Relaxed structures: SnO

Biaxial strain was applied to SnO in the (100) plane. Positive strain is tensile. The atoms and the rest of the lattice relaxed, so that the only stress is the imposed one.

SnO (I4/m), unstable to distortion according to a learned potential, relaxed in r2SCAN+rVV10 (VASP):
{"group": "I4/m", "cell": {"a": 10.215, "c": 3.259}, "sites": [["O", "8h", 0.1227, 0.6296, 0], ["Sn", "8h", 0.0549, 0.266, 0]]}

SnO (I4/m), unstable to distortion according to a learned potential, relaxed in rev-vdW-DF2 (VASP):
{"group": "I4/m", "cell": {"a": 10.257, "c": 3.31}, "sites": [["O", "8h", 0.1261, 0.631, 0], ["Sn", "8h", 0.0535, 0.2646, 0]]}

SnO (I4/m), -2.4% biaxial strain in the (100) plane, relaxed in r2SCAN+rVV10 (VASP):
{"group": "C2/m", "cell": {"a": 14.433, "b": 3.181, "c": 9.969, "beta": 133.56}, "sites": [["O", "4i", 0.1135, 0, 0.7433], ["O", "4i", 0.1356, 0.5, 0.5042], ["Sn", "4i", 0.0561, 0, 0.3116], ["Sn", "4i", 0.2272, 0.5, 0.7832]]}

SnO (I4/m), -2.4% biaxial strain in the (100) plane, relaxed in rev-vdW-DF2 (VASP):
{"group": "C2/m", "cell": {"a": 14.439, "b": 3.23, "c": 10.011, "beta": 133.48}, "sites": [["O", "4i", 0.1237, 0, 0.4865], ["O", "4i", 0.1306, 0.5, 0.7602], ["Sn", "4i", 0.052, 0, 0.7957], ["Sn", "4i", 0.2323, 0.5, 0.6769]]}

SnO (I4/m), -1.2% biaxial strain in the (100) plane, relaxed in r2SCAN+rVV10 (VASP):
{"group": "C2/m", "cell": {"a": 14.443, "b": 3.22, "c": 10.092, "beta": 134.31}, "sites": [["O", "4i", 0.1195, 0, 0.4886], ["O", "4i", 0.1317, 0.5, 0.7579], ["Sn", "4i", 0.0549, 0, 0.7937], ["Sn", "4i", 0.2313, 0.5, 0.6759]]}

SnO (I4/m), -1.2% biaxial strain in the (100) plane, relaxed in rev-vdW-DF2 (VASP):
{"group": "C2/m", "cell": {"a": 14.47, "b": 3.27, "c": 10.134, "beta": 134.29}, "sites": [["O", "4i", 0.1247, 0, 0.4907], ["O", "4i", 0.1313, 0.5, 0.7591], ["Sn", "4i", 0.0532, 0, 0.7927], ["Sn", "4i", 0.234, 0.5, 0.6794]]}

SnO (I4/m), +1.2% biaxial strain in the (100) plane, relaxed in r2SCAN+rVV10 (VASP):
{"group": "C2/m", "cell": {"a": 14.413, "b": 3.298, "c": 10.07, "beta": 134.18}, "sites": [["O", "4i", 0.1174, 0, 0.7437], ["O", "4i", 0.1302, 0.5, 0.5026], ["Sn", "4i", 0.0551, 0, 0.3174], ["Sn", "4i", 0.2283, 0.5, 0.7832]]}

SnO (I4/m), +1.2% biaxial strain in the (100) plane, relaxed in rev-vdW-DF2 (VASP):
{"group": "C2/m", "cell": {"a": 14.502, "b": 3.349, "c": 10.152, "beta": 134.29}, "sites": [["O", "4i", 0.1242, 0, 0.494], ["O", "4i", 0.128, 0.5, 0.7559], ["Sn", "4i", 0.052, 0, 0.7891], ["Sn", "4i", 0.2313, 0.5, 0.6781]]}

SnO (I4/m), +2.4% biaxial strain in the (100) plane, relaxed in r2SCAN+rVV10 (VASP):
{"group": "C2/m", "cell": {"a": 14.355, "b": 3.338, "c": 9.909, "beta": 133.23}, "sites": [["O", "4i", 0.1111, 0, 0.7341], ["O", "4i", 0.1314, 0.5, 0.499], ["Sn", "4i", 0.0564, 0, 0.3148], ["Sn", "4i", 0.2221, 0.5, 0.778]]}

SnO (I4/m), +2.4% biaxial strain in the (100) plane, relaxed in rev-vdW-DF2 (VASP):
{"group": "C2/m", "cell": {"a": 14.492, "b": 3.389, "c": 10.036, "beta": 133.55}, "sites": [["O", "4i", 0.1229, 0, 0.4936], ["O", "4i", 0.1245, 0.5, 0.7547], ["Sn", "4i", 0.0498, 0, 0.789], ["Sn", "4i", 0.2276, 0.5, 0.675]]}

SnO (I4/m), +2.4% biaxial strain in the (100) plane, other dimensions held, relaxed in r2SCAN+rVV10 (VASP):
{"group": "C2/m", "cell": {"a": 14.62, "b": 3.338, "c": 10.214, "beta": 134.32}, "sites": [["O", "4i", 0.1174, 0, 0.4923], ["O", "4i", 0.1256, 0.5, 0.7494], ["Sn", "4i", 0.054, 0, 0.7865], ["Sn", "4i", 0.2254, 0.5, 0.6707]]}

SnO (I4/m), +2.4% biaxial strain in the (100) plane, other dimensions held, relaxed in rev-vdW-DF2 (VASP):
{"group": "C2/m", "cell": {"a": 14.681, "b": 3.389, "c": 10.257, "beta": 134.32}, "sites": [["O", "4i", 0.1229, 0, 0.4958], ["O", "4i", 0.125, 0.5, 0.7517], ["Sn", "4i", 0.0508, 0, 0.7845], ["Sn", "4i", 0.2278, 0.5, 0.676]]}
